Relaxed structures: H2NiO2

In H2NiO2, every Ni atom was replaced by Fe or Co. Each began in the structure of H2NiO2, and the atoms and the lattice relaxed within its symmetry.

H2NiO2 (P-3m1), spin-polarized, relaxed in LDA (CP2K):
{"group": "P-3m1", "cell": {"a": 3.073, "c": 4.238}, "sites": [["H", "2d", "1/3", "2/3", 0.5369], ["Ni", "1a", 0, 0, 0], ["O", "2d", "1/3", "2/3", 0.7692]]}

H2CoO2 (P-3m1), spin-polarized, relaxed in LDA (CP2K):
{"group": "P-3m1", "cell": {"a": 3.056, "c": 4.401}, "sites": [["Co", "1a", 0, 0, 0], ["H", "2d", "1/3", "2/3", 0.5381], ["O", "2d", "1/3", "2/3", 0.7615]]}
